Relaxed structures: LuTaO4

In LuTaO4, one Lu atom in 4 was replaced by Nb or La. All runs used one cell of 24 atoms, in which the atoms and the lattice relaxed.

Nb substituting for Lu in LuTaO4 (C2/c), 1 in 4, spin-polarized, relaxed in HSE06 (VASP):
24
Lattice="0.1542 -5.3815 3.7945 0.1542 5.3815 3.7945 -6.8843 0 -0.0154" pbc="T T T"
O -2.492 -0.334 0.823
Ta -4.264 1.073 0.939
O -6.037 -0.334 1.055
O -4.529 -2.318 2.475
O -1.063 3.106 2.507
O -4.121 0.315 2.742
Ta -5.903 -1.099 2.837
Lu -5.89 3.964 2.822
Lu -2.484 -1.418 2.851
O -0.799 0.336 2.968
O -0.426 -2.276 3.181
O -3.845 3.063 3.198
O -2.728 -3.105 4.405
O -6.117 2.281 4.405
O -5.762 -0.297 4.603
Lu -0.668 -3.959 4.741
Ta -0.668 1.118 4.741
Nb -4.11 1.456 4.734
O -2.458 -0.297 4.864
O -5.492 -3.105 5.062
O -2.103 2.281 5.062
O -0.537 0.336 6.514
Ta -2.317 -1.099 6.63
O -4.099 0.315 6.725

Nb substituting for Lu in LuTaO4 (C2/c), 1 in 4, spin-polarized, relaxed in PBEsol (VASP):
24
Lattice="0.1425 -5.3398 3.789 0.1425 5.3398 3.789 -6.8144 0 0.0032" pbc="T T T"
O -2.472 -0.32 0.851
Ta -4.223 1.055 0.949
O -5.975 -0.32 1.048
O -4.493 -2.32 2.416
O -1.055 3.039 2.516
O -4.093 0.324 2.779
Lu -5.833 3.93 2.832
Lu -2.472 -1.41 2.856
Ta -5.858 -1.08 2.854
O -0.79 0.301 2.954
O -0.435 -2.301 3.168
O -3.811 3.02 3.272
O -2.711 -3.044 4.413
O -6.045 2.269 4.379
O -5.681 -0.27 4.636
Lu -0.674 -3.932 4.737
Ta -0.674 1.102 4.737
Nb -4.081 1.456 4.738
O -2.481 -0.27 4.841
O -5.451 -3.044 5.064
O -2.117 2.269 5.098
O -0.558 0.301 6.519
Ta -2.304 -1.08 6.623
O -4.068 0.324 6.697

Nb substituting for Lu in LuTaO4 (C2/c), 1 in 4, spin-polarized, relaxed in r2SCAN (VASP):
24
Lattice="0.1463 -5.3742 3.7875 0.1463 5.3742 3.7875 -6.8985 0 -0.0004" pbc="T T T"
O -2.486 -0.333 0.829
Ta -4.275 1.089 0.947
O -6.064 -0.333 1.065
O -4.535 -2.327 2.479
O -1.061 3.086 2.509
O -4.125 0.316 2.746
Ta -5.924 -1.114 2.844
Lu -5.908 3.964 2.831
Lu -2.495 -1.41 2.85
O -0.821 0.333 2.966
O -0.444 -2.288 3.172
O -3.869 3.047 3.201
O -2.733 -3.085 4.408
O -6.132 2.292 4.406
O -5.765 -0.294 4.608
Lu -0.679 -3.961 4.734
Ta -0.679 1.134 4.734
Nb -4.129 1.436 4.734
O -2.493 -0.294 4.86
O -5.525 -3.085 5.06
O -2.125 2.292 5.062
O -0.538 0.333 6.503
Ta -2.334 -1.114 6.624
O -4.132 0.316 6.722

La substituting for Lu in LuTaO4 (C2/c), 1 in 4, relaxed in HSE06 (VASP):
24
Lattice="0.1847 -5.5073 3.8563 0.1847 5.5073 3.8563 -7.0051 0 -0.0661" pbc="T T T"
O -2.472 -0.373 0.81
Ta -4.332 1.12 0.923
O -6.192 -0.373 1.035
O -1.084 3.212 2.509
O -4.583 -2.265 2.6
O -4.179 0.295 2.657
Ta -6.02 -1.104 2.822
Lu -6.017 4.048 2.832
Lu -2.462 -1.459 2.869
O -0.826 0.369 3.006
O -3.896 3.243 3.101
O -0.39 -2.295 3.259
O -2.728 -3.235 4.42
O -6.317 2.347 4.37
O -5.916 -0.352 4.622
Lu -0.645 -4.059 4.812
Ta -0.645 1.093 4.812
La -4.147 1.467 4.779
O -2.378 -0.352 4.936
O -5.566 -3.235 5.138
O -1.977 2.347 5.188
O -0.464 0.369 6.618
Ta -2.275 -1.104 6.736
O -4.115 0.295 6.901

La substituting for Lu in LuTaO4 (C2/c), 1 in 4, relaxed in PBEsol (VASP):
24
Lattice="0.176 -5.4681 3.8425 0.176 5.4681 3.8425 -6.9698 0 -0.0517" pbc="T T T"
O -2.461 -0.361 0.828
Ta -4.312 1.116 0.928
O -6.163 -0.361 1.029
O -1.073 3.17 2.498
O -4.554 -2.274 2.616
O -4.163 0.279 2.667
Ta -5.996 -1.099 2.822
Lu -5.992 4.022 2.833
Lu -2.456 -1.446 2.867
O -0.826 0.362 2.983
O -3.895 3.194 3.083
O -0.405 -2.298 3.252
O -2.71 -3.193 4.406
O -6.287 2.358 4.37
O -5.901 -0.345 4.631
Lu -0.651 -4.03 4.797
Ta -0.651 1.088 4.797
La -4.136 1.457 4.771
O -2.371 -0.345 4.911
O -5.562 -3.193 5.136
O -1.985 2.358 5.171
O -0.476 0.362 6.611
Ta -2.276 -1.099 6.72
O -4.109 0.279 6.875

La substituting for Lu in LuTaO4 (C2/c), 1 in 4, relaxed in r2SCAN (VASP):
24
Lattice="0.1742 -5.4969 3.8443 0.1742 5.4969 3.8443 -7.03 0 -0.0456" pbc="T T T"
O -2.457 -0.374 0.812
Ta -4.35 1.147 0.933
O -6.243 -0.374 1.053
O -1.081 3.191 2.505
O -4.597 -2.277 2.624
O -4.183 0.287 2.649
Ta -6.054 -1.126 2.829
Lu -6.047 4.053 2.841
Lu -2.479 -1.444 2.868
O -0.858 0.373 3
O -3.929 3.22 3.085
O -0.415 -2.306 3.25
O -2.736 -3.215 4.413
O -6.346 2.365 4.384
O -5.945 -0.355 4.622
Lu -0.661 -4.063 4.8
Ta -0.661 1.113 4.8
La -4.176 1.456 4.777
O -2.407 -0.355 4.932
O -5.616 -3.215 5.141
O -2.006 2.365 5.17
O -0.464 0.373 6.599
Ta -2.298 -1.126 6.724
O -4.169 0.287 6.904
